Relaxed structures: YPt

In YPt, every Pt atom was replaced by Cu, Ag or Au. Each began in the structure of YPt, and the atoms and the lattice relaxed within its symmetry.

YPt (P63/mmc), relaxed in PBEsol (our DFT code):
{"group": "P6_3/mmc", "cell": {"a": 4.353, "c": 5.573}, "sites": [["Pt", "2a", 0, 0, 0], ["Y", "2c", "1/3", "2/3", 0.25]]}

YPt (P63/mmc), relaxed in r2SCAN (our DFT code):
{"group": "P6_3/mmc", "cell": {"a": 4.381, "c": 5.649}, "sites": [["Pt", "2a", 0, 0, 0], ["Y", "2c", "1/3", "2/3", 0.25]]}

YPt (P63/mmc), relaxed in HSE06 (our DFT code):
{"group": "P6_3/mmc", "cell": {"a": 4.394, "c": 5.619}, "sites": [["Pt", "2a", 0, 0, 0], ["Y", "2c", "1/3", "2/3", 0.25]]}

YPt (P63/mmc), relaxed in LDA (SIESTA):
{"group": "P6_3/mmc", "cell": {"a": 4.309, "c": 5.53}, "sites": [["Pt", "2a", 0, 0, 0], ["Y", "2c", "1/3", "2/3", 0.25]]}

YCu (P63/mmc), relaxed in PBEsol (our DFT code):
{"group": "P6_3/mmc", "cell": {"a": 4.662, "c": 4.622}, "sites": [["Cu", "2a", 0, 0, 0], ["Y", "2c", "1/3", "2/3", 0.25]]}

YCu (P63/mmc), relaxed in r2SCAN (our DFT code):
{"group": "P6_3/mmc", "cell": {"a": 4.735, "c": 4.631}, "sites": [["Cu", "2a", 0, 0, 0], ["Y", "2c", "1/3", "2/3", 0.25]]}

YCu (P63/mmc), relaxed in HSE06 (our DFT code):
{"group": "P6_3/mmc", "cell": {"a": 4.77, "c": 4.696}, "sites": [["Cu", "2a", 0, 0, 0], ["Y", "2c", "1/3", "2/3", 0.25]]}

YCu (P63/mmc), relaxed in LDA (SIESTA):
{"group": "P6_3/mmc", "cell": {"a": 4.58, "c": 4.549}, "sites": [["Cu", "2a", 0, 0, 0], ["Y", "2c", "1/3", "2/3", 0.25]]}

YAg (P63/mmc), unstable to distortion according to a learned potential, relaxed in r2SCAN (our DFT code):
{"group": "P6_3/mmc", "cell": {"a": 4.177, "c": 7.095}, "sites": [["Ag", "2a", 0, 0, 0], ["Y", "2c", "1/3", "2/3", 0.25]]}

YAg (P63/mmc), unstable to distortion according to a learned potential, relaxed in HSE06 (our DFT code):
{"group": "P6_3/mmc", "cell": {"a": 4.213, "c": 7.113}, "sites": [["Ag", "2a", 0, 0, 0], ["Y", "2c", "1/3", "2/3", 0.25]]}

YAg (P63/mmc), unstable to distortion according to a learned potential, relaxed in LDA (SIESTA):
{"group": "P6_3/mmc", "cell": {"a": 4.107, "c": 6.808}, "sites": [["Ag", "2a", 0, 0, 0], ["Y", "2c", "1/3", "2/3", 0.25]]}

YAu (P63/mmc), unstable to distortion according to a learned potential, relaxed in PBEsol (our DFT code):
{"group": "P6_3/mmc", "cell": {"a": 4.093, "c": 6.931}, "sites": [["Au", "2a", 0, 0, 0], ["Y", "2c", "1/3", "2/3", 0.25]]}

YAu (P63/mmc), unstable to distortion according to a learned potential, relaxed in r2SCAN (our DFT code):
{"group": "P6_3/mmc", "cell": {"a": 4.135, "c": 6.997}, "sites": [["Au", "2a", 0, 0, 0], ["Y", "2c", "1/3", "2/3", 0.25]]}

YAu (P63/mmc), unstable to distortion according to a learned potential, relaxed in HSE06 (our DFT code):
{"group": "P6_3/mmc", "cell": {"a": 4.155, "c": 7.004}, "sites": [["Au", "2a", 0, 0, 0], ["Y", "2c", "1/3", "2/3", 0.25]]}

YAu (P63/mmc), unstable to distortion according to a learned potential, relaxed in LDA (SIESTA):
{"group": "P6_3/mmc", "cell": {"a": 4.088, "c": 6.703}, "sites": [["Au", "2a", 0, 0, 0], ["Y", "2c", "1/3", "2/3", 0.25]]}

YCu (P63/mmc), held on the lattice of YPt, spin-polarized, relaxed in PBEsol (our DFT code):
{"group": "P6_3/mmc", "cell": {"a": 4.353, "c": 5.573}, "sites": [["Cu", "2a", 0, 0, 0], ["Y", "2c", "1/3", "2/3", 0.25]]}

YCu (P63/mmc), held on the lattice of YPt, spin-polarized, relaxed in r2SCAN (our DFT code) (doubtful):
{"group": "P6_3/mmc", "cell": {"a": 4.381, "c": 5.649}, "sites": [["Cu", "2a", 0, 0, 0], ["Y", "2c", "1/3", "2/3", 0.25]]}

YCu (P63/mmc), held on the lattice of YPt, spin-polarized, relaxed in HSE06 (our DFT code) (doubtful):
{"group": "P6_3/mmc", "cell": {"a": 4.394, "c": 5.619}, "sites": [["Cu", "2a", 0, 0, 0], ["Y", "2c", "1/3", "2/3", 0.25]]}

YCu (P63/mmc), held on the lattice of YPt, spin-polarized, relaxed in LDA (SIESTA):
{"group": "P6_3/mmc", "cell": {"a": 4.309, "c": 5.53}, "sites": [["Cu", "2a", 0, 0, 0], ["Y", "2c", "1/3", "2/3", 0.25]]}
